Relaxed structures: Mg2S3O

In Mg2S3O, every S atom was replaced by Se or Te. Each began in the structure of Mg2S3O, and the atoms and the lattice relaxed within its symmetry.

Mg2S3O (P21), relaxed in LDA (VASP):
{"group": "P2_1", "cell": {"a": 5.759, "b": 5.632, "c": 5.771, "beta": 91.34}, "sites": [["Mg", "2a", 0.0038, 0.0392, 0.6857], ["Mg", "2a", 0.4343, 0.4714, 0.7446], ["O", "2a", 0.081, 0.4091, 0.6592], ["S", "2a", 0.0862, 0.1006, 0.1745], ["S", "2a", 0.3814, 0.5879, 0.1496], ["S", "2a", 0.3984, 0.8919, 0.6351]]}

Mg2S3O (P21), relaxed in r2SCAN-L (VASP):
{"group": "P2_1", "cell": {"a": 5.823, "b": 5.724, "c": 5.828, "beta": 90.33}, "sites": [["Mg", "2a", 0.0009, 0.0351, 0.6906], ["Mg", "2a", 0.4359, 0.4762, 0.7451], ["O", "2a", 0.0855, 0.407, 0.6559], ["S", "2a", 0.0859, 0.0951, 0.1737], ["S", "2a", 0.3896, 0.5927, 0.1523], ["S", "2a", 0.3979, 0.8939, 0.6374]]}

Mg2Te3O (P21), relaxed in r2SCAN (our DFT code):
{"group": "P2_1", "cell": {"a": 6.847, "b": 5.475, "c": 9.016, "beta": 90.41}, "sites": [["Mg", "2a", 0.051, 0.4873, 0.4111], ["Mg", "2a", 0.341, 0.0699, 0.3847], ["O", "2a", 0.0781, 0.1437, 0.4306], ["Te", "2a", 0.1087, 0.2899, 0.8375], ["Te", "2a", 0.2447, 0.9348, 0.0469], ["Te", "2a", 0.4588, 0.5745, 0.3275]]}

Mg2Te3O (P21), relaxed in PBEsol (our DFT code):
{"group": "P2_1", "cell": {"a": 6.46, "b": 5.509, "c": 8.746, "beta": 91.96}, "sites": [["Mg", "2a", 0.0347, 0.4832, 0.4066], ["Mg", "2a", 0.34, 0.0654, 0.3629], ["O", "2a", 0.0596, 0.1373, 0.4128], ["Te", "2a", 0.1151, 0.3138, 0.8334], ["Te", "2a", 0.258, 0.9351, 0.0341], ["Te", "2a", 0.4731, 0.5652, 0.3274]]}

Mg2Te3O (P21), relaxed in LDA (VASP):
{"group": "P2_1", "cell": {"a": 6.354, "b": 5.459, "c": 8.627, "beta": 91.92}, "sites": [["Mg", "2a", 0.0308, 0.4795, 0.4052], ["Mg", "2a", 0.3412, 0.063, 0.3592], ["O", "2a", 0.0568, 0.1322, 0.4096], ["Te", "2a", 0.114, 0.3241, 0.8288], ["Te", "2a", 0.2616, 0.9399, 0.0296], ["Te", "2a", 0.4739, 0.5614, 0.3292]]}

Mg2Te3O (P21), relaxed in r2SCAN-L (VASP):
{"group": "P2_1", "cell": {"a": 6.818, "b": 5.443, "c": 8.966, "beta": 90.49}, "sites": [["Mg", "2a", 0.052, 0.4897, 0.4103], ["Mg", "2a", 0.34, 0.0669, 0.3841], ["O", "2a", 0.0755, 0.143, 0.4281], ["Te", "2a", 0.1078, 0.2937, 0.8354], ["Te", "2a", 0.2469, 0.9354, 0.0453], ["Te", "2a", 0.4599, 0.5713, 0.3287]]}

Mg2Se3O (P21), held on the lattice of Mg2S3O, relaxed in r2SCAN (our DFT code):
{"group": "P2_1", "cell": {"a": 5.845, "b": 5.754, "c": 5.857, "beta": 90.27}, "sites": [["Mg", "2a", 0.0058, 0.0564, 0.651], ["Mg", "2a", 0.4146, 0.4525, 0.739], ["O", "2a", 0.0828, 0.4029, 0.6564], ["Se", "2a", 0.0978, 0.1168, 0.1668], ["Se", "2a", 0.3601, 0.5917, 0.1363], ["Se", "2a", 0.3926, 0.8796, 0.6315]]}

Mg2Se3O (P21), held on the lattice of Mg2S3O, relaxed in PBEsol (our DFT code):
{"group": "P2_1", "cell": {"a": 5.818, "b": 5.706, "c": 5.828, "beta": 91.07}, "sites": [["Mg", "2a", 0.0099, 0.0623, 0.6395], ["Mg", "2a", 0.4204, 0.4431, 0.7376], ["O", "2a", 0.0842, 0.4043, 0.6606], ["Se", "2a", 0.0946, 0.1289, 0.1652], ["Se", "2a", 0.3412, 0.5838, 0.129], ["Se", "2a", 0.3945, 0.8776, 0.635]]}

Mg2Se3O (P21), held on the lattice of Mg2S3O, relaxed in LDA (VASP):
{"group": "P2_1", "cell": {"a": 5.759, "b": 5.632, "c": 5.77, "beta": 91.34}, "sites": [["Mg", "2a", 0.0098, 0.0632, 0.6357], ["Mg", "2a", 0.4201, 0.4401, 0.7367], ["O", "2a", 0.0844, 0.4035, 0.6615], ["Se", "2a", 0.0956, 0.1327, 0.1643], ["Se", "2a", 0.3362, 0.5833, 0.1262], ["Se", "2a", 0.394, 0.8772, 0.6351]]}
